CsNa2RhCl6 (R-3)

This crystal was built from CsAg2RhCl6 (P-1) by replacing Ag by Na.

Structure relaxed by r2SCAN in our DFT code. Also run on that structure: the hybrid HSE06 (VASP). Relaxed separately: PBEsol (our DFT code) and the machine-learned potential MACE-MPA-0.

Computing times, on virtual CPUs of a shared AMD EPYC server
Method | k-points | One run
r2SCAN (our DFT code) | 5×5×5 | 71 s on 1 CPU
PBEsol (our DFT code) | 5×5×5 | 29 s on 1 CPU
revTPSS (VASP) | 5×5×5 | not given
HSE06 (VASP) | 3×3×3 | not given
DD-RSH-CAM (VASP) | 3×3×3 | not given
MACE-MPA-0 | n/a | under 1 s on 1 CPU
One run is the wall time to compute the 10-atom cell from scratch, at fixed geometry with those k-points, plus any analysis of its bands, orbitals and charges, which differs between methods. One run of DD-RSH-CAM (VASP) leaves out the run for its permittivity.

Property | Method and value
Band gap (eV) | r2SCAN gives 2.33, HSE06 gives 3.75, PBEsol gives 1.96
Formation energy (eV/atom) | r2SCAN gives −1.649, PBEsol gives −1.446, MACE-MPA-0 gives −1.502
Volume per atom (Å³) | r2SCAN gives 30.98, PBEsol gives 30.17, MACE-MPA-0 gives 32.39
Mean static permittivity | r2SCAN gives 4.8, PBEsol gives 5.1
Bulk modulus (GPa) | PBEsol gives 14, MACE-MPA-0 gives 15
Long-wavelength refractive index | r2SCAN gives 1.62, PBEsol gives 1.68

In r2SCAN the gap is nearly direct; the valence edge is mainly Rh d and Cl p; the conduction edge is mainly Rh d and Cl p. The hybrid DD-RSH-CAM in the program VASP disagrees on the band gap, giving 6.78 eV.

At 0 K, r2SCAN finds no imaginary vibration at the zone centre.

The crystal is trigonal (R-3). Its primitive cell in fractional coordinates:
a, b, c = 6.672, 6.672, 8.91 Å; α, β, γ = 90°, 68.01°, 60°
Cl 0.1004 0.7374 0.328
Cl 0.8996 0.2626 0.672
Cl 0.1657 0.5716 0.672
Cl 0.8343 0.4284 0.328
Cl 0.4094 0.1623 0.328
Cl 0.5906 0.8377 0.672
Rh 0 0.5 0.5
Na 0.3479 0.8261 0.4782
Na 0.6521 0.1739 0.5218
Cs 0 0 0

Rh has 6 Cl at 2.37 Å.